Relaxed structures: LaNi4B

In LaNi4B, one B atom in 6 was replaced by C or Ga. All runs used one cell of 36 atoms, in which the atoms and the lattice relaxed.

LaNi4B (P6/mmm), relaxed in r2SCAN:
{"group": "P6/mmm", "cell": {"a": 5.074, "c": 6.932}, "sites": [["B", "2d", "1/3", "2/3", 0.5], ["La", "1a", 0, 0, 0], ["La", "1b", 0, 0, 0.5], ["Ni", "2c", "1/3", "2/3", 0], ["Ni", "6i", 0, 0.5, 0.2946]]}

LaNi4B (P6/mmm), relaxed in PBEsol:
{"group": "P6/mmm", "cell": {"a": 5.029, "c": 6.912}, "sites": [["B", "2d", "1/3", "2/3", 0.5], ["La", "1a", 0, 0, 0], ["La", "1b", 0, 0, 0.5], ["Ni", "2c", "1/3", "2/3", 0], ["Ni", "6i", 0, 0.5, 0.2932]]}

LaNi4B (started in P6/mmm), relaxed in HSE06:
{"group": "P-31m", "cell": {"a": 5.063, "c": 6.969}, "sites": [["B", "2d", "1/3", "2/3", 0.5], ["La", "1a", 0, 0, 0], ["La", "1b", 0, 0, 0.5], ["Ni", "2c", "1/3", "2/3", 0], ["Ni", "6k", 0, 0.4998, 0.702]]}

LaNi4B (started in P6/mmm), relaxed in HSE12s:
{"group": "P-31m", "cell": {"a": 5.056, "c": 6.963}, "sites": [["B", "2d", "1/3", "2/3", 0.5], ["La", "1a", 0, 0, 0], ["La", "1b", 0, 0, 0.5], ["Ni", "2c", "1/3", "2/3", 0], ["Ni", "6k", 0, 0.4998, 0.7008]]}

C substituting for B in LaNi4B (P6/mmm), 1 in 6, relaxed in r2SCAN:
{"group": "R32", "cell": {"a": 8.793, "c": 20.708}, "sites": [["B", "6c", 0, 0, 0.1664], ["B", "9e", 0, 0.3377, 0.5], ["C", "3b", 0, 0, 0.5], ["La", "9d", 0, 0.6668, 0], ["La", "9e", 0, 0.6667, 0.5], ["Ni", "3a", 0, 0, 0], ["Ni", "6c", 0, 0, 0.3343], ["Ni", "9d", 0, 0.3375, 0], ["Ni", "18f", 0.0003, 0.1659, 0.4343], ["Ni", "18f", 0.001, 0.1664, 0.7645], ["Ni", "18f", 0.0011, 0.1671, 0.9023]]}

C substituting for B in LaNi4B (P6/mmm), 1 in 6, relaxed in PBEsol:
{"group": "R32", "cell": {"a": 8.718, "c": 20.637}, "sites": [["B", "6c", 0, 0, 0.3336], ["B", "9d", 0, 0.3382, 0], ["C", "3a", 0, 0, 0], ["La", "9d", 0, 0.6666, 0], ["La", "9e", 0, 0.6668, 0.5], ["Ni", "3b", 0, 0, 0.5], ["Ni", "6c", 0, 0, 0.1656], ["Ni", "9e", 0, 0.3377, 0.5], ["Ni", "18f", 0.0004, 0.166, 0.9341], ["Ni", "18f", 0.0008, 0.1663, 0.264], ["Ni", "18f", 0.001, 0.167, 0.4028]]}

C substituting for B in LaNi4B (P6/mmm), 1 in 6, relaxed in HSE06:
{"group": "R32", "cell": {"a": 8.775, "c": 20.822}, "sites": [["B", "6c", 0, 0, 0.1665], ["B", "9e", 0, 0.3373, 0.5], ["C", "3b", 0, 0, 0.5], ["La", "9d", 0, 0.6665, 0], ["La", "9e", 0, 0.6676, 0.5], ["Ni", "3a", 0, 0, 0], ["Ni", "6c", 0, 0, 0.3346], ["Ni", "9d", 0, 0.3375, 0], ["Ni", "18f", 0.0002, 0.1662, 0.4356], ["Ni", "18f", 0.0019, 0.1667, 0.7655], ["Ni", "18f", 0.002, 0.1672, 0.9012]]}

C substituting for B in LaNi4B (P6/mmm), 1 in 6, relaxed in HSE12s:
{"group": "R32", "cell": {"a": 8.762, "c": 20.804}, "sites": [["B", "6c", 0, 0, 0.1666], ["B", "9e", 0, 0.3369, 0.5], ["C", "3b", 0, 0, 0.5], ["La", "9d", 0, 0.6665, 0], ["La", "9e", 0, 0.6684, 0.5], ["Ni", "3a", 0, 0, 0], ["Ni", "6c", 0, 0, 0.3347], ["Ni", "9d", 0, 0.3369, 0], ["Ni", "18f", 0.0002, 0.1663, 0.4359], ["Ni", "18f", 0.0025, 0.1669, 0.7658], ["Ni", "18f", 0.0026, 0.1673, 0.9007]]}

Ga substituting for B in LaNi4B (P6/mmm), 1 in 6, relaxed in r2SCAN:
{"group": "R32", "cell": {"a": 8.824, "c": 21.173}, "sites": [["B", "6c", 0, 0, 0.1678], ["B", "9e", 0, 0.323, 0.5], ["Ga", "3b", 0, 0, 0.5], ["La", "9d", 0, 0.6636, 0], ["La", "9e", 0, 0.661, 0.5], ["Ni", "3a", 0, 0, 0], ["Ni", "6c", 0, 0, 0.3298], ["Ni", "9d", 0, 0.3149, 0], ["Ni", "18f", 0.0005, 0.1681, 0.2342], ["Ni", "18f", 0.001, 0.1773, 0.5788], ["Ni", "18f", 0.0018, 0.1669, 0.0999]]}

Ga substituting for B in LaNi4B (P6/mmm), 1 in 6, relaxed in PBEsol:
{"group": "R32", "cell": {"a": 8.744, "c": 21.122}, "sites": [["B", "6c", 0, 0, 0.1678], ["B", "9e", 0, 0.3222, 0.5], ["Ga", "3b", 0, 0, 0.5], ["La", "9d", 0, 0.6634, 0], ["La", "9e", 0, 0.6608, 0.5], ["Ni", "3a", 0, 0, 0], ["Ni", "6c", 0, 0, 0.3297], ["Ni", "9d", 0, 0.3147, 0], ["Ni", "18f", 0.0004, 0.1682, 0.2346], ["Ni", "18f", 0.0011, 0.1766, 0.5792], ["Ni", "18f", 0.0018, 0.1669, 0.0995]]}

Ga substituting for B in LaNi4B (P6/mmm), 1 in 6, relaxed in HSE06:
{"group": "R32", "cell": {"a": 8.818, "c": 21.249}, "sites": [["B", "6c", 0, 0, 0.3323], ["B", "9d", 0, 0.3243, 0], ["Ga", "3a", 0, 0, 0], ["La", "9d", 0, 0.661, 0], ["La", "9e", 0, 0.6638, 0.5], ["Ni", "3b", 0, 0, 0.5], ["Ni", "6c", 0, 0, 0.1703], ["Ni", "9e", 0, 0.3162, 0.5], ["Ni", "18f", 0.0003, 0.1677, 0.7328], ["Ni", "18f", 0.0009, 0.1777, 0.0776], ["Ni", "18f", 0.0016, 0.1668, 0.6011]]}

Ga substituting for B in LaNi4B (P6/mmm), 1 in 6, relaxed in HSE12s:
{"group": "R32", "cell": {"a": 8.807, "c": 21.226}, "sites": [["B", "6c", 0, 0, 0.1677], ["B", "9e", 0, 0.3246, 0.5], ["Ga", "3b", 0, 0, 0.5], ["La", "9d", 0, 0.6637, 0], ["La", "9e", 0, 0.6605, 0.5], ["Ni", "3a", 0, 0, 0], ["Ni", "6c", 0, 0, 0.3296], ["Ni", "9d", 0, 0.3169, 0], ["Ni", "18f", 0.0004, 0.1677, 0.2324], ["Ni", "18f", 0.0008, 0.178, 0.5771], ["Ni", "18f", 0.0016, 0.1667, 0.1014]]}
